Relaxed structures: CsFeMo2O8

One point defect at a time was put into CsFeMo2O8: Fe-on-Mo antisite; Cs interstitial. The perfect cell has 36 atoms. Its lattice was held, and the atoms relaxed.

A neutral Fe-on-Mo antisite in CsFeMo2O8 (P-3), 36-atom cell, spin-polarized, not the ground state, relaxed in r2SCAN (doubtful: the result may have an error that comes from the set-up or the analysis):
{"group": "R3", "cell": {"a": 9.635, "c": 24.667}, "sites": [["Cs", "9b", 0.0031, 0.327, 0.6682], ["Fe", "3a", 0, 0, 0.7673], ["Fe", "9b", 0.0003, 0.3273, 0.8326], ["Mo", "3a", 0, 0, 0.0979], ["Mo", "3a", 0, 0, 0.4292], ["Mo", "9b", 0.0006, 0.6646, 0.9017], ["O", "3a", 0, 0, 0.028], ["O", "3a", 0, 0, 0.3594], ["O", "3a", 0, 0, 0.702], ["O", "9b", 0.0089, 0.6737, 0.3049], ["O", "9b", 0.044, 0.5162, 0.5488], ["O", "9b", 0.0444, 0.5171, 0.8776], ["O", "9b", 0.046, 0.5187, 0.2135], ["O", "9b", 0.1734, 0.4765, 0.1171], ["O", "9b", 0.1803, 0.0413, 0.7885], ["O", "9b", 0.1864, 0.4702, 0.7858]]}

A neutral Fe-on-Mo antisite in CsFeMo2O8 (P-3), 36-atom cell, spin-polarized, not the ground state, relaxed in PBEsol:
{"group": "R3", "cell": {"a": 9.818, "c": 23.974}, "sites": [["Cs", "9b", 0.0016, 0.3235, 0.3344], ["Fe", "3a", 0, 0, 0.4331], ["Fe", "9b", 0.0068, 0.3401, 0.1653], ["Mo", "3a", 0, 0, 0.0943], ["Mo", "3a", 0, 0, 0.7612], ["Mo", "9b", 0.0007, 0.664, 0.5704], ["O", "3a", 0, 0, 0.0225], ["O", "3a", 0, 0, 0.3657], ["O", "3a", 0, 0, 0.6892], ["O", "9b", 0.0013, 0.4946, 0.5446], ["O", "9b", 0.0028, 0.4964, 0.8825], ["O", "9b", 0.008, 0.1775, 0.1165], ["O", "9b", 0.0115, 0.6759, 0.9757], ["O", "9b", 0.1604, 0.3341, 0.5499], ["O", "9b", 0.162, 0.0002, 0.4555], ["O", "9b", 0.1656, 0.4879, 0.45]]}

A neutral Cs interstitial in CsFeMo2O8 (P-3), 36-atom cell, spin-polarized, not the ground state, relaxed in r2SCAN:
{"group": "R3", "cell": {"a": 9.635, "c": 24.667}, "sites": [["Cs", "3a", 0, 0, 0.4108], ["Cs", "9b", 0.0113, 0.6776, 0.6635], ["Fe", "9b", 0.0012, 0.6667, 0.5018], ["Mo", "3a", 0, 0, 0.2318], ["Mo", "3a", 0, 0, 0.5713], ["Mo", "3a", 0, 0, 0.907], ["Mo", "9b", 0.0122, 0.3338, 0.7644], ["O", "3a", 0, 0, 0.302], ["O", "3a", 0, 0, 0.6414], ["O", "3a", 0, 0, 0.9774], ["O", "9b", 0.0044, 0.3273, 0.3611], ["O", "9b", 0.0279, 0.5079, 0.1254], ["O", "9b", 0.0438, 0.5419, 0.4467], ["O", "9b", 0.046, 0.5236, 0.7866], ["O", "9b", 0.1796, 0.704, 0.5518], ["O", "9b", 0.1885, 0.7165, 0.215], ["O", "9b", 0.1964, 0.728, 0.8775]]}

A neutral Cs interstitial in CsFeMo2O8 (P-3), 36-atom cell, spin-polarized, not the ground state, relaxed in PBEsol:
{"group": "R3", "cell": {"a": 9.818, "c": 23.974}, "sites": [["Cs", "3a", 0, 0, 0.7576], ["Cs", "9b", 0.0091, 0.6723, 0.9975], ["Fe", "9b", 0.0013, 0.6677, 0.8343], ["Mo", "3a", 0, 0, 0.24], ["Mo", "3a", 0, 0, 0.5711], ["Mo", "3a", 0, 0, 0.9084], ["Mo", "9b", 0.0001, 0.3428, 0.7607], ["O", "3a", 0, 0, 0.3123], ["O", "3a", 0, 0, 0.6437], ["O", "3a", 0, 0, 0.9807], ["O", "9b", 0.0004, 0.3342, 0.0218], ["O", "9b", 0.0055, 0.5185, 0.7808], ["O", "9b", 0.0086, 0.5041, 0.1188], ["O", "9b", 0.1641, 0.672, 0.8836], ["O", "9b", 0.1666, 0.6735, 0.5497], ["O", "9b", 0.1671, 0.8328, 0.7852], ["O", "9b", 0.168, 0.6786, 0.215]]}
